Computed properties of Ag3SiF7 (Cm)

The starting structure is a calculated one from the Alexandria database (agm005954369).

Method
Structure relaxed by PBEsol in our DFT code. Also run on that structure: G0W0@r2SCAN (VASP) and r2SCAN (VASP).

Computing times, on virtual CPUs of a shared AMD EPYC server
Method | k-points | One run
PBEsol (our DFT code) | 6×6×7 | 1.7 min on 1 CPU
r2SCAN (VASP) | 6×6×7 | not given
MS0 (VASP) | 6×6×7 | not given
N12-SX (VASP) | 4×4×4 | not given
HSE06 (VASP) | 4×4×4 | not given
G0W0@r2SCAN (VASP) | 3×3×3 | not given
QSGW (VASP) | 2×2×2 | not given
One run is the wall time to compute the 11-atom cell from scratch, at fixed geometry with those k-points, plus any analysis of its bands, orbitals and charges, which differs between methods.

The G0W0@r2SCAN gap is rough, as its basis and k-mesh aren't fully converged.

Structure
The crystal is monoclinic, Cm (No. 8), with a = 8.634 Å, b = 7.079 Å, c = 5.797 Å, β = 121.5°. Its sites are F 2a (0.944, 0, 0.329), 2a (0.553, 0, 0.853), 2a (0.352, 0, 0.235), 4b (0.310, 0.171, 0.843), 4b (0.102, 0.330, 0.251); Si 2a (0.457, 0, 0.051); Ag 2a (0.018, 0, 0.017), 4b (0.452, 0.276, 0.585). Si has 6 F at 1.69 to 1.73 Å.

Properties
Property | Method and value
Band gap (eV) | PBEsol gives 1.06, G0W0@r2SCAN gives 3.65, r2SCAN gives 1.50
Formation energy (eV/atom) | PBEsol gives −1.932
Volume per atom (Å³) | PBEsol gives 13.73
Bulk modulus (GPa) | PBEsol gives 38
Harmonic-mean electron mass (m_e) | PBEsol gives 0.682, r2SCAN gives 0.683
Shear modulus (GPa) | PBEsol gives 9

In PBEsol the gap is indirect; the valence edge is mainly Ag d and F p; the conduction edge is mainly Ag s. QSGW tends to overestimate gaps. The self-consistent QSGW in the program VASP gives a band gap of 5.35 eV. The machine-learned potential PET-MAD-S 1.6 has no result, as it relaxes the parent to another structure.

Stability
At 0 K, PBEsol finds no imaginary vibration at the zone centre.